BeHg2ZnTe4 (Pmm2)

This crystal was derived from CdHg2ZnTe4 (Pmm2; itself made from MgCdTe2 by substitution) by replacing Cd by Be.

Quantum ESPRESSO relaxed the cell in PBEsol, with GBRV 1.5 ultrasoft PBEsol pseudopotentials, cutoffs of 45 Ry for the orbitals and 360 Ry for the density, and Gaussian smearing of 0.02 eV. A copy was also relaxed with the machine-learned potential SevenNet-0.

Computing times, on virtual CPUs of a shared server
Method | k-points | One run
PBEsol (Quantum ESPRESSO) | 6×3×4 | 2.1 min on 4 CPUs
SevenNet-0 | n/a | under 1 s on 1 CPU
One run is the wall time to compute the 8-atom cell from scratch, at fixed geometry with those k-points, plus any analysis of its bands, orbitals and charges, which differs between methods.

Spin-orbit coupling is left out of the properties listed below, though the crystal holds Hg and Te.

Property | PBEsol | SevenNet-0
Band gap (eV) | 0.39 | n/a
Formation energy (eV/atom) | −0.211 | −0.289
Volume per atom (Å³) | 29.47 | 30.89
Bulk modulus (GPa) | n/a | 40

In PBEsol the gap is direct; the valence edge is mainly Te p; the conduction edge is mainly Hg s and Te s.

At 0 K, SevenNet-0 finds no imaginary vibration in a supercell of 32 atoms.

The crystal is orthorhombic (Pmm2). Its primitive cell in extended XYZ format, in Å:
8
Lattice="4.3391 0 0 0 8.6767 0 0 0 6.2628" pbc="T T T"
Zn 0 4.338 6.242
Be 0 0 0.027
Te 2.17 0 5.031
Te 0 2.055 1.361
Te 2.17 4.338 4.763
Te 0 6.622 1.361
Hg 2.17 2.058 3.133
Hg 2.17 6.619 3.133

Be has 4 Te at 2.45 to 2.51 Å; Zn has 4 Te at 2.63 to 2.67 Å; Hg has 4 Te at 2.80 Å.